Relaxed structures: Ta2WMo6

The outermost plane of Mo on both faces of a (100) film of Ta2WMo6 was replaced by Ti, Co or Nb. The film has 18 atoms in its cell. They relaxed, at the in-plane lattice that an earlier step gave it.

A (100) film of Ta2WMo6, about 12 Å thick (on the ordered crystal's own axes), relaxed in PBEsol:
18
Lattice="4.4633 0 0 0 5.2449 0 0 0 24.488" pbc="T T F"
Mo 2.232 2.02 6.734
Mo 0 3.262 7.319
Ta 2.232 4.793 7.818
Mo 0 0.941 8.506
W 2.232 2.39 9.206
Mo 0 3.801 9.854
Ta 2.232 5.225 10.566
Mo 0 1.448 11.224
Mo 2.232 2.834 11.906
Mo 0 4.316 12.582
Mo 2.232 0.457 13.264
Ta 0 1.924 13.922
Mo 2.232 3.349 14.634
W 0 4.759 15.282
Mo 2.232 0.964 15.982
Ta 0 2.356 16.67
Mo 2.232 3.887 17.169
Mo 0 5.129 17.754

A (100) film of Ta2WMo6, about 12 Å thick (on the ordered crystal's own axes), relaxed in r2SCAN:
18
Lattice="4.4633 0 0 0 5.2449 0 0 0 24.488" pbc="T T F"
Mo 2.232 2.013 6.663
Mo 0 3.263 7.252
Ta 2.232 4.785 7.77
Mo 0 0.938 8.464
W 2.232 2.384 9.158
Mo 0 3.793 9.818
Ta 2.232 5.219 10.545
Mo 0 1.448 11.211
Mo 2.232 2.83 11.901
Mo 0 4.32 12.587
Mo 2.232 0.457 13.277
Ta 0 1.93 13.943
Mo 2.232 3.356 14.67
W 0 4.766 15.33
Mo 2.232 0.967 16.024
Ta 0 2.365 16.718
Mo 2.232 3.886 17.236
Mo 0 5.137 17.825

A (100) film of Ta2WMo6, about 12 Å thick (on the ordered crystal's own axes), with Ti for the outermost Mo, relaxed in PBEsol:
18
Lattice="4.4633 0 0 0 5.2449 0 0 0 24.02" pbc="T T F"
Ti 2.232 1.999 6.434
Mo 0 3.34 7.085
Ta 2.232 4.721 7.627
Mo 0 1.014 8.242
W 2.232 2.375 9.014
Mo 0 3.811 9.621
Ta 2.232 5.236 10.345
Mo 0 1.451 10.998
Mo 2.232 2.846 11.664
Mo 0 4.304 12.356
Mo 2.232 0.454 13.022
Ta 0 1.914 13.675
Mo 2.232 3.339 14.399
W 0 4.774 15.006
Mo 2.232 0.891 15.778
Ta 0 2.429 16.393
Mo 2.232 3.81 16.935
Ti 0 5.151 17.586

A (100) film of Ta2WMo6, about 12 Å thick (on the ordered crystal's own axes), with Ti for the outermost Mo, relaxed in r2SCAN:
18
Lattice="4.4633 0 0 0 5.2449 0 0 0 24.02" pbc="T T F"
Ti 2.232 1.987 6.362
Mo 0 3.335 7.009
Ta 2.232 4.706 7.576
Mo 0 1.011 8.193
W 2.232 2.37 8.975
Mo 0 3.806 9.588
Ta 2.232 5.232 10.323
Mo 0 1.453 10.988
Mo 2.232 2.841 11.662
Mo 0 4.309 12.358
Mo 2.232 0.452 13.032
Ta 0 1.917 13.697
Mo 2.232 3.344 14.432
W 0 4.779 15.045
Mo 2.232 0.894 15.827
Ta 0 2.444 16.444
Mo 2.232 3.815 17.011
Ti 0 5.163 17.658

A (100) film of Ta2WMo6, about 12 Å thick (on the ordered crystal's own axes), with Co for the outermost Mo, relaxed in PBEsol:
18
Lattice="4.4633 0 0 0 5.2449 0 0 0 24.02" pbc="T T F"
Co 2.232 2.095 6.742
Mo 0 3.213 7.075
Ta 2.232 4.825 7.547
Mo 0 0.932 8.276
W 2.232 2.389 9.003
Mo 0 3.788 9.59
Ta 2.232 5.225 10.311
Mo 0 1.445 10.991
Mo 2.232 2.838 11.694
Mo 0 4.312 12.326
Mo 2.232 0.459 13.029
Ta 0 1.924 13.709
Mo 2.232 3.361 14.43
W 0 4.761 15.017
Mo 2.232 0.973 15.744
Ta 0 2.324 16.473
Mo 2.232 3.937 16.945
Co 0 5.055 17.278

A (100) film of Ta2WMo6, about 12 Å thick (on the ordered crystal's own axes), with Co for the outermost Mo, relaxed in r2SCAN:
18
Lattice="4.4633 0 0 0 5.2449 0 0 0 24.02" pbc="T T F"
Co 2.232 2.106 6.684
Mo 0 3.206 7.003
Ta 2.232 4.829 7.489
Mo 0 0.931 8.232
W 2.232 2.386 8.955
Mo 0 3.784 9.551
Ta 2.232 5.221 10.288
Mo 0 1.447 10.978
Mo 2.232 2.832 11.687
Mo 0 4.317 12.333
Mo 2.232 0.458 13.042
Ta 0 1.929 13.732
Mo 2.232 3.365 14.469
W 0 4.763 15.065
Mo 2.232 0.973 15.788
Ta 0 2.32 16.531
Mo 2.232 3.944 17.017
Co 0 5.043 17.336

A (100) film of Ta2WMo6, about 12 Å thick (on the ordered crystal's own axes), with Nb for the outermost Mo, relaxed in PBEsol:
18
Lattice="4.4633 0 0 0 5.2449 0 0 0 24.02" pbc="T T F"
Nb 2.232 1.993 6.406
Mo 0 3.296 7.072
Ta 2.232 4.747 7.604
Mo 0 0.972 8.262
W 2.232 2.377 8.991
Mo 0 3.802 9.619
Ta 2.232 5.228 10.347
Mo 0 1.446 10.992
Mo 2.232 2.841 11.666
Mo 0 4.308 12.354
Mo 2.232 0.458 13.028
Ta 0 1.921 13.673
Mo 2.232 3.348 14.401
W 0 4.773 15.029
Mo 2.232 0.932 15.758
Ta 0 2.403 16.416
Mo 2.232 3.854 16.948
Nb 0 5.157 17.614

A (100) film of Ta2WMo6, about 12 Å thick (on the ordered crystal's own axes), with Nb for the outermost Mo, relaxed in r2SCAN:
18
Lattice="4.4633 0 0 0 5.2449 0 0 0 24.02" pbc="T T F"
Nb 2.232 1.982 6.331
Mo 0 3.295 7.001
Ta 2.232 4.736 7.555
Mo 0 0.969 8.218
W 2.232 2.371 8.949
Mo 0 3.796 9.584
Ta 2.232 5.224 10.327
Mo 0 1.448 10.981
Mo 2.232 2.838 11.661
Mo 0 4.311 12.359
Mo 2.232 0.456 13.039
Ta 0 1.925 13.693
Mo 2.232 3.353 14.436
W 0 4.778 15.071
Mo 2.232 0.935 15.802
Ta 0 2.414 16.465
Mo 2.232 3.854 17.019
Nb 0 5.167 17.689
